Relaxed structures: WSeS

Sheets with different numbers of (100) layers were taken from layered WSeS, stacked as in the bulk. Indices refer to the conventional cell of the ordered crystal (C2/m). On the hexagonal axes of the simpler crystal in which Se and S aren't told apart, (100) is of the type {0001}. Each sheet stands free in vacuum, and its atoms and in-plane lattice relaxed.

A sheet of WSeS (C2/m), 1 layer, relaxed in r2SCAN+D3(BJ):
6
Lattice="3.2344 0 0 0 5.5902 0 0 0 16.457" pbc="T T F"
Se 0 3.667 6.51
S 1.617 0.871 6.712
W 0 1.803 8.228
W 1.617 4.598 8.223
S 0 3.666 9.738
Se 1.617 0.872 9.94

A sheet of WSeS (C2/m), 2 layers, relaxed in r2SCAN+D3(BJ):
12
Lattice="3.233 0 0 0 5.5871 0 0 0 22.7175" pbc="T T F"
Se 0 3.668 6.429
S 1.617 0.871 6.629
W 0 1.803 8.144
W 1.617 4.598 8.142
S 0 3.664 9.657
Se 1.617 0.877 9.857
Se 1.617 4.451 12.86
S 0 1.664 13.06
W 1.617 0.73 14.575
W 0 3.525 14.573
S 1.617 4.456 16.088
Se 0 1.66 16.288

A sheet of WSeS (C2/m), 3 layers, relaxed in r2SCAN+D3(BJ):
18
Lattice="3.2323 0 0 0 5.5864 0 0 0 29.0249" pbc="T T F"
Se 0 3.684 6.354
S 1.616 0.887 6.554
W 0 1.819 8.069
W 1.616 4.613 8.068
S 0 3.679 9.583
Se 1.616 0.893 9.783
Se 1.616 4.45 12.778
S 0 1.664 12.978
W 1.616 0.728 14.493
W 0 3.525 14.49
S 1.616 4.454 16.009
Se 0 1.662 16.201
Se 1.616 0.594 19.239
S 0 3.391 19.433
W 0 1.528 20.948
W 1.616 4.319 20.953
S 1.616 0.596 22.464
Se 0 3.39 22.666
